Relaxed structures: Ba6SiGeO2

A uniaxial stress strained Ba6SiGeO2 along [110]. Positive strain is tensile. The atoms and the rest of the lattice relaxed, so that the only stress is the imposed one.

Ba6SiGeO2 (I-42m), unstable to distortion according to a learned potential, relaxed in r2SCAN (VASP):
{"group": "I-42m", "cell": {"a": 7.563, "c": 10.784}, "sites": [["Ba", "4c", 0, 0.5, 0], ["Ba", "8i", 0.1982, 0.1982, 0.2503], ["Ge", "2a", 0, 0, 0], ["O", "4d", 0, 0.5, 0.25], ["Si", "2b", 0, 0, 0.5]]}

Ba6SiGeO2 (I-42m), unstable to distortion according to a learned potential, relaxed in PBEsol (VASP):
{"group": "I-42m", "cell": {"a": 7.443, "c": 10.672}, "sites": [["Ba", "4c", 0, 0.5, 0], ["Ba", "8i", 0.198, 0.198, 0.2506], ["Ge", "2a", 0, 0, 0], ["O", "4d", 0, 0.5, 0.25], ["Si", "2b", 0, 0, 0.5]]}

Ba6SiGeO2 (I-42m), unstable to distortion according to a learned potential, relaxed in mBEEF (VASP):
{"group": "I-42m", "cell": {"a": 7.585, "c": 10.778}, "sites": [["Ba", "4c", 0, 0.5, 0], ["Ba", "8i", 0.1949, 0.1949, 0.2505], ["Ge", "2a", 0, 0, 0], ["O", "4d", 0, 0.5, 0.25], ["Si", "2b", 0, 0, 0.5]]}

Ba6SiGeO2 (I-42m), -3% uniaxial strain along [110], relaxed in r2SCAN (VASP):
{"group": "Fmm2", "cell": {"a": 10.374, "b": 10.774, "c": 10.861}, "sites": [["Ba", "8b", 0.25, 0.25, 0.25], ["Ba", "8c", 0, 0.1957, 0.9997], ["Ba", "8d", 0.1982, 0, 0.5003], ["Ge", "4a", 0, 0, 0.2472], ["O", "8b", 0.25, 0.25, 0.0001], ["Si", "4a", 0, 0, 0.7528]]}

Ba6SiGeO2 (I-42m), -3% uniaxial strain along [110], relaxed in PBEsol (VASP):
{"group": "Fmm2", "cell": {"a": 10.21, "b": 10.608, "c": 10.752}, "sites": [["Ba", "8b", 0.25, 0.25, 0.25], ["Ba", "8c", 0, 0.195, 0.9992], ["Ba", "8d", 0.1978, 0, 0.5007], ["Ge", "4a", 0, 0, 0.2473], ["O", "8b", 0.25, 0.25, 0.0001], ["Si", "4a", 0, 0, 0.7526]]}

Ba6SiGeO2 (I-42m), -1.5% uniaxial strain along [110], relaxed in r2SCAN (VASP):
{"group": "Fmm2", "cell": {"a": 10.534, "b": 10.733, "c": 10.822}, "sites": [["Ba", "8b", 0.25, 0.25, 0.25], ["Ba", "8c", 0, 0.1971, 0.9997], ["Ba", "8d", 0.1983, 0, 0.5003], ["Ge", "4a", 0, 0, 0.2486], ["O", "8b", 0.25, 0.25, 0], ["Si", "4a", 0, 0, 0.7514]]}

Ba6SiGeO2 (I-42m), -1.5% uniaxial strain along [110], relaxed in PBEsol (VASP):
{"group": "Fmm2", "cell": {"a": 10.368, "b": 10.566, "c": 10.712}, "sites": [["Ba", "8b", 0.25, 0.25, 0.25], ["Ba", "8c", 0, 0.1967, 0.9992], ["Ba", "8d", 0.198, 0, 0.5007], ["Ge", "4a", 0, 0, 0.2487], ["O", "8b", 0.25, 0.25, 0], ["Si", "4a", 0, 0, 0.7514]]}

Ba6SiGeO2 (I-42m), -1.5% uniaxial strain along [110], relaxed in mBEEF (VASP) (doubtful: the differences between the cells may be largely numerical noise or rounding):
{"group": "Fmm2", "cell": {"a": 10.568, "b": 10.783, "c": 10.828}, "sites": [["Ba", "8b", 0.25, 0.25, 0.2503], ["Ba", "8c", 0, 0.1941, 0.9998], ["Ba", "8d", 0.1952, 0, 0.5008], ["Ge", "4a", 0, 0, 0.2458], ["O", "8b", 0.25, 0.25, 0.0005], ["Si", "4a", 0, 0, 0.7514]]}

Ba6SiGeO2 (I-42m), +1.5% uniaxial strain along [110], relaxed in r2SCAN (VASP):
{"group": "Fmm2", "cell": {"a": 10.658, "b": 10.855, "c": 10.748}, "sites": [["Ba", "8b", 0.25, 0.25, 0.25], ["Ba", "8c", 0, 0.1979, 0.0003], ["Ba", "8d", 0.1991, 0, 0.4997], ["Ge", "4a", 0, 0, 0.7514], ["O", "8b", 0.25, 0.25, 0], ["Si", "4a", 0, 0, 0.2485]]}

Ba6SiGeO2 (I-42m), +1.5% uniaxial strain along [110], relaxed in PBEsol (VASP):
{"group": "Fmm2", "cell": {"a": 10.488, "b": 10.684, "c": 10.635}, "sites": [["Ba", "8b", 0.25, 0.25, 0.25], ["Ba", "8c", 0, 0.1979, 0.0007], ["Ba", "8d", 0.1991, 0, 0.4994], ["Ge", "4a", 0, 0, 0.7515], ["O", "8b", 0.25, 0.25, 0.5], ["Si", "4a", 0, 0, 0.2484]]}

Ba6SiGeO2 (I-42m), +1.5% uniaxial strain along [110], relaxed in mBEEF (VASP) (doubtful: the differences between the cells may be largely numerical noise or rounding):
{"group": "Fmm2", "cell": {"a": 10.697, "b": 10.889, "c": 10.746}, "sites": [["Ba", "8b", 0.25, 0.25, 0.2501], ["Ba", "8c", 0, 0.1943, 0.0006], ["Ba", "8d", 0.1955, 0, 0.4997], ["Ge", "4a", 0, 0, 0.7503], ["O", "8b", 0.25, 0.25, 0.0002], ["Si", "4a", 0, 0, 0.2485]]}

Ba6SiGeO2 (I-42m), +3% uniaxial strain along [110], relaxed in r2SCAN (VASP):
{"group": "Fmm2", "cell": {"a": 10.623, "b": 11.016, "c": 10.713}, "sites": [["Ba", "8b", 0.25, 0.25, 0.25], ["Ba", "8c", 0, 0.1973, 0.0003], ["Ba", "8d", 0.1997, 0, 0.4998], ["Ge", "4a", 0, 0, 0.7529], ["O", "8b", 0.25, 0.25, 0.5], ["Si", "4a", 0, 0, 0.247]]}

Ba6SiGeO2 (I-42m), +3% uniaxial strain along [110], relaxed in PBEsol (VASP):
{"group": "Fmm2", "cell": {"a": 10.451, "b": 10.842, "c": 10.6}, "sites": [["Ba", "8b", 0.25, 0.25, 0.25], ["Ba", "8c", 0, 0.1976, 0.0007], ["Ba", "8d", 0.1999, 0, 0.4993], ["Ge", "4a", 0, 0, 0.7532], ["O", "8b", 0.25, 0.25, 0.4999], ["Si", "4a", 0, 0, 0.2468]]}

Ba6SiGeO2 (I-42m), +3% uniaxial strain along [110], other dimensions held, relaxed in r2SCAN (VASP):
{"group": "Fmm2", "cell": {"a": 10.695, "b": 11.016, "c": 10.784}, "sites": [["Ba", "8b", 0.25, 0.25, 0.25], ["Ba", "8c", 0, 0.1971, 0.0001], ["Ba", "8d", 0.199, 0, 0.5], ["Ge", "4a", 0, 0, 0.7523], ["O", "8b", 0.25, 0.25, 0], ["Si", "4a", 0, 0, 0.2475]]}

Ba6SiGeO2 (I-42m), +3% uniaxial strain along [110], other dimensions held, relaxed in PBEsol (VASP):
{"group": "Fmm2", "cell": {"a": 10.526, "b": 10.842, "c": 10.672}, "sites": [["Ba", "8b", 0.25, 0.25, 0.25], ["Ba", "8c", 0, 0.1977, 0.0007], ["Ba", "8d", 0.1995, 0, 0.4994], ["Ge", "4a", 0, 0, 0.7525], ["O", "8b", 0.25, 0.25, 0.5], ["Si", "4a", 0, 0, 0.2474]]}

Ba6SiGeO2 (I-42m), +3% uniaxial strain along [110], other dimensions held, relaxed in mBEEF (VASP) (doubtful: the differences between the cells may be largely numerical noise or rounding):
{"group": "Fmm2", "cell": {"a": 10.728, "b": 11.05, "c": 10.776}, "sites": [["Ba", "8b", 0.25, 0.25, 0.2503], ["Ba", "8c", 0, 0.1937, 0.0008], ["Ba", "8d", 0.1957, 0, 0.4997], ["Ge", "4a", 0, 0, 0.7504], ["O", "8b", 0.25, 0.25, 0.0003], ["Si", "4a", 0, 0, 0.2474]]}
